Relaxed structures: TiAl2

In TiAl2, every Al atom was replaced by Ru or Pt. Each began in the structure of TiAl2, and the atoms and the lattice relaxed within its symmetry.

TiPt2 (Cmmm), held on the lattice of TiAl2, spin-polarized, relaxed in PBEsol (VASP):
{"group": "Cmmm", "cell": {"a": 3.901, "b": 12.053, "c": 3.972}, "sites": [["Pt", "2b", 0, 0.5, 0], ["Pt", "2d", 0, 0, 0.5], ["Pt", "4j", 0, 0.3307, 0.5], ["Ti", "4i", 0, 0.1594, 0]]}
